Relaxed structures: HfN

The amount of W in HfN was varied, by putting it in place of one Hf atom in cells of 32, 16 and 8 atoms. In each cell the atoms and the lattice relaxed.

W substituting for Hf in HfN (Fm-3m), 6.25% W, relaxed in PBE (VASP):
{"group": "Im-3m", "cell": {"a": 9.045}, "sites": [["Hf", "6b", 0, 0, 0.5], ["Hf", "24h", 0, 0.2487, 0.2487], ["N", "8c", 0.25, 0.25, 0.25], ["N", "12d", 0, 0.25, 0.5], ["N", "12e", 0, 0, 0.2525], ["W", "2a", 0, 0, 0]]}

W substituting for Hf in HfN (Fm-3m), 12.5% W, relaxed in PBE (VASP):
16
Lattice="-0.0001 4.5093 4.5093 4.5092 -0.0018 4.511 4.5092 4.511 -0.0018" pbc="T T T"
W 2.245 2.302 2.311
Hf 4.488 4.503 2.264
N 6.752 4.506 2.259
N 6.752 2.25 4.515
Hf 4.488 2.255 4.513
Hf 2.243 4.494 4.503
N 4.497 4.51 4.519
Hf 6.752 4.512 4.521
N 9.006 4.51 4.519
Hf 4.506 6.766 4.512
N 6.751 6.759 4.57
Hf 4.506 4.502 6.775
N 6.751 4.56 6.768
N 4.525 6.759 6.768
Hf 6.752 6.767 6.776
N 8.981 6.759 6.768

W substituting for Hf in HfN (Fm-3m), 25% W, relaxed in PBE (VASP):
{"group": "R3m", "cell": {"a": 6.359, "c": 7.753}, "sites": [["Hf", "9b", 0.0041, 0.502, 0.4864], ["N", "3a", 0, 0, 0.9925], ["N", "9b", 0.0246, 0.5123, 0.9947], ["W", "3a", 0, 0, 0.5231]]}
